AuPd3In4 (P3m1)

This crystal was derived from AuCu3In4 (P3m1; itself made from Cu by substitution) by replacing Cu by Pd.

Method
We optimised the atoms and lattice with plane-wave PBEsol in VASP, keeping the symmetry. For comparison we relaxed it with the machine-learned potential MACE-MPA-0.

Computing times, on virtual CPUs of a shared server
Method | k-points | One run
PBEsol (VASP) | 13×13×2 | 2.4 min on 4 CPUs
MACE-MPA-0 | n/a | under 1 s on 1 CPU
One run is the wall time to compute the 8-atom cell from scratch, at fixed geometry with those k-points, plus any analysis of its bands, orbitals and charges, which differs between methods.

A machine-learned potential finds that this structure, once disturbed, distorts and gains at least 136 meV per atom. The density of states is a broadened average over interpolated bands, and can be 20% or more from the value at the Fermi level itself.

Structure
{"space_group": "P3m1 (No. 156)", "abc_angstrom": [3.191, 3.191, 17.122], "angles": [90, 90, 120], "sites": [["Pd", "1a", 0, 0, 0.9934], ["Pd", "1c", 0.6667, 0.3333, 0.3798], ["Pd", "1c", 0.6667, 0.3333, 0.8727], ["In", "1b", 0.3333, 0.6667, 0.1076], ["In", "1a", 0, 0, 0.26], ["In", "1a", 0, 0, 0.4999], ["In", "1a", 0, 0, 0.7577], ["Au", "1b", 0.3333, 0.6667, 0.6289]]}

Properties
Property | Method and value
Formation energy (eV/atom) | PBEsol gives −0.185, MACE-MPA-0 gives −0.199
Volume per atom (Å³) | PBEsol gives 18.87, MACE-MPA-0 gives 20.32
Bulk modulus (GPa) | MACE-MPA-0 gives 61
Density of states at E_F (states/eV per atom) | PBEsol gives 0.37

It has no band gap in PBEsol.

Stability
At 0 K, MACE-MPA-0 finds it unstable, with imaginary vibration in a supercell of 32 atoms (down to 39i cm⁻¹).